Relaxed structures: AcInOS2

In AcInOS2, every S atom was replaced by Se or Te. Each began in the structure of AcInOS2, and the atoms and the lattice relaxed within its symmetry.

AcInOS2 (P4/nmm), unstable to distortion according to a learned potential, relaxed in HSE06:
{"group": "P4/nmm", "origin": 2, "cell": {"a": 4.133, "c": 13.037}, "sites": [["Ac", "2c", 0.25, 0.25, 0.101], ["In", "2c", 0.25, 0.25, 0.6033], ["O", "2a", 0.25, 0.75, 0], ["S", "2c", 0.25, 0.25, 0.416], ["S", "2c", 0.25, 0.25, 0.784]]}

AcInOS2 (P4/nmm), unstable to distortion according to a learned potential, relaxed in PBEsol:
{"group": "P4/nmm", "origin": 2, "cell": {"a": 4.094, "c": 12.918}, "sites": [["Ac", "2c", 0.25, 0.25, 0.1025], ["In", "2c", 0.25, 0.25, 0.604], ["O", "2a", 0.25, 0.75, 0], ["S", "2c", 0.25, 0.25, 0.4136], ["S", "2c", 0.25, 0.25, 0.7869]]}

AcInOS2 (P4/nmm), unstable to distortion according to a learned potential, relaxed in r2SCAN:
{"group": "P4/nmm", "origin": 2, "cell": {"a": 4.141, "c": 13.037}, "sites": [["Ac", "2c", 0.25, 0.25, 0.1018], ["In", "2c", 0.25, 0.25, 0.6032], ["O", "2a", 0.25, 0.75, 0], ["S", "2c", 0.25, 0.25, 0.4148], ["S", "2c", 0.25, 0.25, 0.7844]]}

AcInOSe2 (P4/nmm), unstable to distortion according to a learned potential, relaxed in PBEsol:
{"group": "P4/nmm", "origin": 2, "cell": {"a": 4.186, "c": 13.477}, "sites": [["Ac", "2c", 0.25, 0.25, 0.0955], ["In", "2c", 0.25, 0.25, 0.6052], ["O", "2a", 0.25, 0.75, 0], ["Se", "2c", 0.25, 0.25, 0.4118], ["Se", "2c", 0.25, 0.25, 0.7909]]}

AcInOSe2 (P4/nmm), unstable to distortion according to a learned potential, relaxed in r2SCAN:
{"group": "P4/nmm", "origin": 2, "cell": {"a": 4.234, "c": 13.596}, "sites": [["Ac", "2c", 0.25, 0.25, 0.0949], ["In", "2c", 0.25, 0.25, 0.6046], ["O", "2a", 0.25, 0.75, 0], ["Se", "2c", 0.25, 0.25, 0.4131], ["Se", "2c", 0.25, 0.25, 0.7885]]}

AcInOTe2 (P4/nmm), unstable to distortion according to a learned potential, relaxed in PBEsol:
{"group": "P4/nmm", "origin": 2, "cell": {"a": 4.346, "c": 14.449}, "sites": [["Ac", "2c", 0.25, 0.25, 0.0841], ["In", "2c", 0.25, 0.25, 0.6067], ["O", "2a", 0.25, 0.75, 0], ["Te", "2c", 0.25, 0.25, 0.4096], ["Te", "2c", 0.25, 0.25, 0.7959]]}

AcInOTe2 (P4/nmm), unstable to distortion according to a learned potential, relaxed in r2SCAN:
{"group": "P4/nmm", "origin": 2, "cell": {"a": 4.402, "c": 14.618}, "sites": [["Ac", "2c", 0.25, 0.25, 0.0834], ["In", "2c", 0.25, 0.25, 0.6067], ["O", "2a", 0.25, 0.75, 0], ["Te", "2c", 0.25, 0.25, 0.4113], ["Te", "2c", 0.25, 0.25, 0.794]]}

AcInOSe2 (P4/nmm), held on the lattice of AcInOS2, relaxed in HSE06:
{"group": "P4/nmm", "origin": 2, "cell": {"a": 4.133, "c": 13.036}, "sites": [["Ac", "2c", 0.25, 0.25, 0.0986], ["In", "2c", 0.25, 0.25, 0.6035], ["O", "2a", 0.25, 0.75, 0], ["Se", "2c", 0.25, 0.25, 0.4077], ["Se", "2c", 0.25, 0.25, 0.791]]}

AcInOSe2 (P4/nmm), held on the lattice of AcInOS2, relaxed in PBEsol:
{"group": "P4/nmm", "origin": 2, "cell": {"a": 4.094, "c": 12.918}, "sites": [["Ac", "2c", 0.25, 0.25, 0.1002], ["In", "2c", 0.25, 0.25, 0.6031], ["O", "2a", 0.25, 0.75, 0], ["Se", "2c", 0.25, 0.25, 0.4044], ["Se", "2c", 0.25, 0.25, 0.793]]}

AcInOSe2 (P4/nmm), held on the lattice of AcInOS2, relaxed in r2SCAN:
{"group": "P4/nmm", "origin": 2, "cell": {"a": 4.141, "c": 13.038}, "sites": [["Ac", "2c", 0.25, 0.25, 0.0993], ["In", "2c", 0.25, 0.25, 0.6032], ["O", "2a", 0.25, 0.75, 0], ["Se", "2c", 0.25, 0.25, 0.4066], ["Se", "2c", 0.25, 0.25, 0.7911]]}
